Crystal record: GdGa3O6 (C2/m)

GdGa3O6 was modelled from InGa3O6 (Cm; itself made from Ga2O3 by substitution) by replacing In by Gd.

How was it computed?
The DFT code relaxed the cell in PBE, with the DFT code's soft PAW datasets, plane waves to 420 eV, Gaussian smearing of 0.02 eV. That geometry also served for the hybrid HSEsol.

Computing times, on virtual CPUs of a shared Intel Xeon (Granite Rapids) server
Method | k-points | One run
PBE | 8×4×8 | 2.2 min on 6 CPUs
HSEsol | 4×2×4 | 4.5 min on 2 CPUs
One run is the wall time to compute the 10-atom cell from scratch, at fixed geometry with those k-points, plus any analysis of its bands, orbitals and charges, which differs between methods.

An atom moved by 1.2 Å as the cell relaxed, so its bonds may not be those that it was built with. The cell's proportions changed by 32% as it relaxed. PBE: Without U the 4f levels lie too near the Fermi level. HSEsol: An open 4f shell can settle in one of several states, which need not be the lowest. Bulk GdGa3O6 was computed with parallel spins. At its relaxed geometry under PBE, the lower of two antiparallel starts ends within 15 meV per magnetic atom, so the true order is left open.

Where are the atoms?
The crystal is monoclinic (C2/m). Its primitive cell in POSCAR format:
GdGa3O6
1.0
0 3.4075 0
-1.6602 0 6.9194
5.6078 -1.7038 -0.4363
O Ga Gd
6 3 1
Direct
0.489 0.2612 0.978
0.5272 0.6918 0.0543
0.1728 0.6082 0.3457
0.7999 0.4544 0.5999
0.9001 0.8456 0.8001
0.211 0.0388 0.4221
0.6291 0.4714 0.2581
0.35 0.65 0.7
0.0709 0.8286 0.1418
0.85 0.15 0.7

What is known of its stability?
At 0 K, PBE finds no imaginary vibration at the zone centre, though the machine-learned potential MACE-MPA-0 finds it unstable, with imaginary vibration in a supercell of 80 atoms (down to 26i cm⁻¹).

What does the calculation predict?
Property | Method and value
Band gap (eV) | PBE gives 2.33, HSEsol gives 4.00
Formation energy (eV/atom) | PBE gives −2.167
Spin moment per atom (μB) | PBE gives 0.70, HSEsol gives 0.70
Volume per atom (Å³) | PBE gives 12.98

In PBE the valence edge is mainly O p and Gd f; the conduction edge is mainly Ga s, O s and Gd s.